Crystal record: As2TeSeBr2 (Pm)

This crystal was built from AsSBr (P21/m) by replacing 50% of the S by Se in an ordered pattern, then replacing S by Te.

How was it computed?
We optimised the atoms and lattice with plane-wave HSE06+D3 in VASP, keeping the symmetry. We then ran RPA@r2SCAN (VASP) on the result. For comparison we relaxed it with r2SCAN+D3(BJ) (our DFT code).

Computing times, on virtual CPUs of a shared AMD EPYC server
Method | k-points | One run
HSE06+D3 (VASP) | 3×4×3 | not given
r2SCAN+D3(BJ) (our DFT code) | 4×7×4 | 70 s on 1 CPU
TASK (VASP) | 4×7×4 | not given
r2SCAN+rVV10 (VASP) | 4×7×4 | not given
DD-r2SCANH (our DFT code) | 3×4×2 | 70 s on 1 CPU
RPA@r2SCAN (VASP) | n/a | not given
One run is the wall time to compute the 6-atom cell from scratch, at fixed geometry with those k-points, plus any analysis of its bands, orbitals and charges, which differs between methods. One run of DD-r2SCANH (our DFT code) leaves out the run for its permittivity. Semilocal runs correct the energies, forces and stresses of HSE06+D3 (VASP) for a coarse k-mesh, and a single run's time leaves them out. The RPA's time for a cell covers about twenty starts of its program, on the primitive cell and several k-meshes, which count as one run.

Spin-orbit coupling is left out of the properties listed below, though the crystal holds Te. The formation energy's elemental references include the Br2 molecule. The RPA's numerical error is about 5 meV per atom in a crystal with a clear gap and 15 in one without, or at times three times that, so it doesn't resolve smaller differences. HSE06+D3 (VASP): In tests on layered crystals, this functional mostly had a layer's own lattice within 1%, but put the layers 2 to 3% too far apart. The HSE06+D3 k-mesh is coarse, which can put its gap about 0.05 eV off.

Where are the atoms?
The crystal is monoclinic, Pm (No. 6), with a = 6.595 Å, b = 3.853 Å, c = 6.741 Å, β = 91.2°. Its sites are Se 1a (0.283, 0, 0.918); Te 1b (0.748, 1/2, 0.087); As 1a (0.492, 0, 0.230), 1b (0.497, 1/2, 0.771); Br 1a (0.754, 0, 0.601), 1b (0.226, 1/2, 0.394). Te has 3 As at 2.67 to 2.75 Å.

What does the calculation predict?
Property | Method and value
Band gap (eV) | HSE06+D3 gives 1.27, r2SCAN+D3(BJ) gives 1.01
Formation energy (eV/atom) | r2SCAN+D3(BJ) gives −0.342, RPA@r2SCAN gives −0.272
Volume per atom (Å³) | HSE06+D3 gives 28.55, r2SCAN+D3(BJ) gives 28.01
Harmonic-mean hole mass (m_e) | r2SCAN+D3(BJ) gives 1.12

In HSE06+D3 the gap is indirect. The cohesive energies that follow leave out zero-point motion and spin-orbit coupling. Auxiliary-field quantum Monte Carlo (AFQMC, in our DFT code with VASP) gives a cohesive energy of 2.53 ± 0.08 eV/atom at the HSE06+D3 geometry, while PBEsol gives 2.90, r2SCAN gives 2.45, Hartree-Fock gives 0.44 and the RPA on Hartree-Fock's orbitals gives 1.97.

What is known of its stability?
At 0 K, rVV10 in our DFT code finds no imaginary vibration at the zone centre.